Relaxed structures: Sn2GeSeTe2

Biaxial strain was applied to Sn2GeSeTe2 in the (10-10) plane. Positive strain is tensile. Indices refer to the conventional cell of the ordered crystal (P-3m1). The atoms and the rest of the lattice relaxed, so that the only stress is the imposed one.

Sn2GeSeTe2 (P-3m1), -0.5% biaxial strain in the (10-10) plane, relaxed in PBE (GPAW):
{"group": "C2/m", "cell": {"a": 7.557, "b": 4.325, "c": 10.596, "beta": 90.21}, "sites": [["Ge", "2c", 0, 0, 0.5], ["Se", "2a", 0, 0, 0], ["Sn", "4i", 0.1665, 0.5, 0.8399], ["Te", "4i", 0.1666, 0.5, 0.3423]]}

Sn2GeSeTe2 (P-3m1), -1% biaxial strain in the (10-10) plane, relaxed in PBE (GPAW):
{"group": "C2/m", "cell": {"a": 7.586, "b": 4.303, "c": 10.543, "beta": 90.41}, "sites": [["Ge", "2c", 0, 0, 0.5], ["Se", "2a", 0, 0, 0], ["Sn", "4i", 0.1663, 0.5, 0.84], ["Te", "4i", 0.1666, 0.5, 0.3422]]}

Sn2GeSeTe2 (P-3m1), -1.5% biaxial strain in the (10-10) plane, relaxed in PBE (GPAW):
{"group": "C2/m", "cell": {"a": 7.615, "b": 4.281, "c": 10.49, "beta": 90.62}, "sites": [["Ge", "2c", 0, 0, 0.5], ["Se", "2a", 0, 0, 0], ["Sn", "4i", 0.1661, 0.5, 0.8401], ["Te", "4i", 0.1666, 0.5, 0.3421]]}

Sn2GeSeTe2 (P-3m1), -1.5% biaxial strain in the (10-10) plane, other dimensions held, relaxed in PBE (GPAW):
{"group": "C2/m", "cell": {"a": 7.529, "b": 4.281, "c": 10.49, "beta": 90.0}, "sites": [["Ge", "2c", 0, 0, 0.5], ["Se", "2a", 0, 0, 0], ["Sn", "4i", 0.1661, 0.5, 0.84], ["Te", "4i", 0.1668, 0.5, 0.3422]]}
